Relaxed structures: LaNbS4

In LaNbS4, every La atom was replaced by Sc, Y or Lu. Each began in the structure of LaNbS4, and the atoms and the lattice relaxed within its symmetry.

LaNbS4 (P2/c), relaxed in HSE06 (our DFT code):
{"group": "P2/c", "cell": {"a": 6.424, "b": 6.759, "c": 6.664, "beta": 103.52}, "sites": [["La", "2e", 0, 0.2507, 0.75], ["Nb", "2f", 0.5, 0.3279, 0.25], ["S", "4g", 0.2414, 0.0926, 0.1362], ["S", "4g", 0.2761, 0.4312, 0.4949]]}

LaNbS4 (P2/c), relaxed in r2SCAN+SOC (our DFT code):
{"group": "P2/c", "cell": {"a": 6.447, "b": 6.772, "c": 6.691, "beta": 103.45}, "sites": [["La", "2e", 0, 0.2497, 0.75], ["Nb", "2f", 0.5, 0.3283, 0.25], ["S", "4g", 0.2423, 0.0907, 0.1345], ["S", "4g", 0.2751, 0.4303, 0.4947]]}

LaNbS4 (P2/c), relaxed in OFR2 (VASP):
{"group": "P2/c", "cell": {"a": 6.39, "b": 6.683, "c": 6.64, "beta": 103.89}, "sites": [["La", "2e", 0, 0.2506, 0.75], ["Nb", "2f", 0.5, 0.3283, 0.25], ["S", "4g", 0.2402, 0.0874, 0.1355], ["S", "4g", 0.2737, 0.4291, 0.4941]]}

ScNbS4 (P2/c), relaxed in HSE06 (our DFT code):
{"group": "P2/c", "cell": {"a": 6.176, "b": 6.352, "c": 6.418, "beta": 105.66}, "sites": [["Nb", "2f", 0.5, 0.33, 0.25], ["S", "4g", 0.2314, 0.0696, 0.1211], ["S", "4g", 0.247, 0.4475, 0.4675], ["Sc", "2e", 0, 0.2279, 0.75]]}

ScNbS4 (P2/c), relaxed in PBEsol (our DFT code):
{"group": "P2/c", "cell": {"a": 6.073, "b": 6.325, "c": 6.294, "beta": 105.35}, "sites": [["Nb", "2f", 0.5, 0.328, 0.25], ["S", "4g", 0.2277, 0.0667, 0.1259], ["S", "4g", 0.244, 0.4371, 0.4769], ["Sc", "2e", 0, 0.2379, 0.75]]}

ScNbS4 (P2/c), relaxed in r2SCAN (our DFT code):
{"group": "P2/c", "cell": {"a": 6.198, "b": 6.367, "c": 6.438, "beta": 105.54}, "sites": [["Nb", "2f", 0.5, 0.3305, 0.25], ["S", "4g", 0.2325, 0.0676, 0.1207], ["S", "4g", 0.2463, 0.4467, 0.4679], ["Sc", "2e", 0, 0.2269, 0.75]]}

ScNbS4 (P2/c), relaxed in r2SCAN+SOC (our DFT code):
{"group": "P2/c", "cell": {"a": 6.198, "b": 6.366, "c": 6.438, "beta": 105.55}, "sites": [["Nb", "2f", 0.5, 0.3305, 0.25], ["S", "4g", 0.2326, 0.0675, 0.1206], ["S", "4g", 0.2463, 0.4468, 0.4678], ["Sc", "2e", 0, 0.2268, 0.75]]}

ScNbS4 (P2/c), relaxed in OFR2 (VASP):
{"group": "P2/c", "cell": {"a": 6.109, "b": 6.348, "c": 6.331, "beta": 105.0}, "sites": [["Nb", "2f", 0.5, 0.3277, 0.25], ["S", "4g", 0.2306, 0.067, 0.1222], ["S", "4g", 0.2451, 0.4396, 0.4756], ["Sc", "2e", 0, 0.2354, 0.75]]}

YNbS4 (P2/c), relaxed in PBEsol (our DFT code):
{"group": "P2/c", "cell": {"a": 6.195, "b": 6.515, "c": 6.446, "beta": 104.37}, "sites": [["Nb", "2f", 0.5, 0.3241, 0.25], ["S", "4g", 0.2319, 0.0769, 0.1314], ["S", "4g", 0.2609, 0.4304, 0.4897], ["Y", "2e", 0, 0.25, 0.75]]}

YNbS4 (P2/c), relaxed in r2SCAN (our DFT code):
{"group": "P2/c", "cell": {"a": 6.259, "b": 6.617, "c": 6.508, "beta": 103.5}, "sites": [["Nb", "2f", 0.5, 0.3232, 0.25], ["S", "4g", 0.2361, 0.0801, 0.1262], ["S", "4g", 0.2622, 0.4322, 0.4905], ["Y", "2e", 0, 0.2482, 0.75]]}

YNbS4 (P2/c), relaxed in r2SCAN+SOC (our DFT code):
{"group": "P2/c", "cell": {"a": 6.259, "b": 6.617, "c": 6.508, "beta": 103.5}, "sites": [["Nb", "2f", 0.5, 0.3232, 0.25], ["S", "4g", 0.2361, 0.0801, 0.1262], ["S", "4g", 0.2622, 0.4322, 0.4905], ["Y", "2e", 0, 0.2482, 0.75]]}

YNbS4 (P2/c), relaxed in OFR2 (VASP):
{"group": "P2/c", "cell": {"a": 6.211, "b": 6.545, "c": 6.459, "beta": 103.97}, "sites": [["Nb", "2f", 0.5, 0.3236, 0.25], ["S", "4g", 0.2344, 0.0773, 0.1281], ["S", "4g", 0.2606, 0.4314, 0.4896], ["Y", "2e", 0, 0.2491, 0.75]]}

LuNbS4 (P2/c), relaxed in PBEsol (our DFT code):
{"group": "P2/c", "cell": {"a": 6.136, "b": 6.453, "c": 6.374, "beta": 104.42}, "sites": [["Lu", "2e", 0, 0.2478, 0.75], ["Nb", "2f", 0.5, 0.3236, 0.25], ["S", "4g", 0.2299, 0.073, 0.1293], ["S", "4g", 0.2547, 0.4319, 0.4868]]}

LuNbS4 (P2/c), relaxed in r2SCAN (our DFT code):
{"group": "P2/c", "cell": {"a": 6.197, "b": 6.547, "c": 6.435, "beta": 103.53}, "sites": [["Lu", "2e", 0, 0.246, 0.75], ["Nb", "2f", 0.5, 0.3222, 0.25], ["S", "4g", 0.2338, 0.0761, 0.1236], ["S", "4g", 0.2565, 0.4336, 0.4879]]}

LuNbS4 (P2/c), relaxed in r2SCAN+SOC (our DFT code):
{"group": "P2/c", "cell": {"a": 6.195, "b": 6.545, "c": 6.432, "beta": 103.53}, "sites": [["Lu", "2e", 0, 0.246, 0.75], ["Nb", "2f", 0.5, 0.3222, 0.25], ["S", "4g", 0.2337, 0.076, 0.1234], ["S", "4g", 0.2563, 0.4336, 0.4879]]}

LuNbS4 (P2/c), relaxed in OFR2 (VASP):
{"group": "P2/c", "cell": {"a": 6.153, "b": 6.48, "c": 6.388, "beta": 103.98}, "sites": [["Lu", "2e", 0, 0.2469, 0.75], ["Nb", "2f", 0.5, 0.3229, 0.25], ["S", "4g", 0.2323, 0.0735, 0.1258], ["S", "4g", 0.2549, 0.4328, 0.487]]}

YNbS4 (P2/c), held on the lattice of LaNbS4, relaxed in HSE06 (our DFT code):
{"group": "P2/c", "cell": {"a": 6.424, "b": 6.759, "c": 6.663, "beta": 103.5}, "sites": [["Nb", "2f", 0.5, 0.3258, 0.25], ["S", "4g", 0.2367, 0.0906, 0.1266], ["S", "4g", 0.2672, 0.4394, 0.4871], ["Y", "2e", 0, 0.2457, 0.75]]}

YNbS4 (P2/c), held on the lattice of LaNbS4, relaxed in PBEsol (our DFT code):
{"group": "P2/c", "cell": {"a": 6.379, "b": 6.651, "c": 6.627, "beta": 104.17}, "sites": [["Nb", "2f", 0.5, 0.3269, 0.25], ["S", "4g", 0.2331, 0.0848, 0.1311], ["S", "4g", 0.2646, 0.4387, 0.4856], ["Y", "2e", 0, 0.2437, 0.75]]}

YNbS4 (P2/c), held on the lattice of LaNbS4, relaxed in r2SCAN (our DFT code):
{"group": "P2/c", "cell": {"a": 6.447, "b": 6.772, "c": 6.691, "beta": 103.44}, "sites": [["Nb", "2f", 0.5, 0.326, 0.25], ["S", "4g", 0.2372, 0.0885, 0.1258], ["S", "4g", 0.2662, 0.4382, 0.4875], ["Y", "2e", 0, 0.2444, 0.75]]}

YNbS4 (P2/c), held on the lattice of LaNbS4, relaxed in r2SCAN+SOC (our DFT code):
{"group": "P2/c", "cell": {"a": 6.447, "b": 6.772, "c": 6.692, "beta": 103.45}, "sites": [["Nb", "2f", 0.5, 0.326, 0.25], ["S", "4g", 0.2372, 0.0886, 0.1258], ["S", "4g", 0.2662, 0.4383, 0.4874], ["Y", "2e", 0, 0.2444, 0.75]]}

YNbS4 (P2/c), held on the lattice of LaNbS4, relaxed in OFR2 (VASP):
{"group": "P2/c", "cell": {"a": 6.39, "b": 6.683, "c": 6.64, "beta": 103.89}, "sites": [["Nb", "2f", 0.5, 0.3264, 0.25], ["S", "4g", 0.2351, 0.085, 0.1282], ["S", "4g", 0.2643, 0.4385, 0.486], ["Y", "2e", 0, 0.2439, 0.75]]}
